Crystal record: Ir4Zn3In3 (P2/m)

Ir4Zn3In3 was built from Ir2In3 (P-3m1) by making a 1 + 1 superlattice of In and Pb (11-20) planes, then replacing Pb by Zn.

Method
Structure relaxed by r2SCAN in our DFT code. Relaxed separately: PBEsol (our DFT code) and the machine-learned potential PET-MAD-S 1.6.

Computing times, on virtual CPUs of a shared AMD EPYC server
Method | k-points | One run
r2SCAN (our DFT code) | 7×6×4 | 82 s on 1 CPU
PBEsol (our DFT code) | 7×6×4 | 57 s on 1 CPU
SCAN (VASP) | 7×6×4 | not given
rMS-RPBEl (VASP) | 7×6×4 | not given
PET-MAD-S 1.6 | n/a | 1 s on 1 CPU
One run is the wall time to compute the 10-atom cell from scratch, at fixed geometry with those k-points, plus any analysis of its bands, orbitals and charges, which differs between methods.

The density of states is a broadened average over interpolated bands, and can be 20% or more from the value at the Fermi level itself.

Properties
Property | r2SCAN | PBEsol | PET-MAD-S 1.6
Formation energy (eV/atom) | −0.126 | −0.030 | −0.115
Volume per atom (Å³) | 17.62 | 17.40 | 17.62
Bulk modulus (GPa) | 154 | 156 | 140
Density of states at E_F (states/eV per atom) | 0.39 | 0.42 | n/a
Shear modulus (GPa) | 45 | 45 | 40
Debye temperature from elasticity (K) | 247 | 247 | 232
Highest phonon at Γ (cm⁻¹) | n/a | 242 | 239

It has no band gap in r2SCAN, and the states at the Fermi level are mainly Ir d and In p.

Stability
At 0 K, PBEsol finds no imaginary vibration at the zone centre.

Structure
data_Ir4Zn3In3
_symmetry_space_group_name_H-M 'P2/m'
_symmetry_Int_Tables_number 10
_cell_length_a 5.319
_cell_length_b 4.34
_cell_length_c 7.635
_cell_angle_alpha 90
_cell_angle_beta 91.78
_cell_angle_gamma 90
loop_
_atom_site_label
_atom_site_fract_x
_atom_site_fract_y
_atom_site_fract_z
Zn1 0 0 0
In1 0 0.5 0.5
Zn2 0.6438 0 0.347
In2 0.3809 0.5 0.1752
Ir1 0.1443 0 0.3251
Ir2 0.1294 0.5 0.8412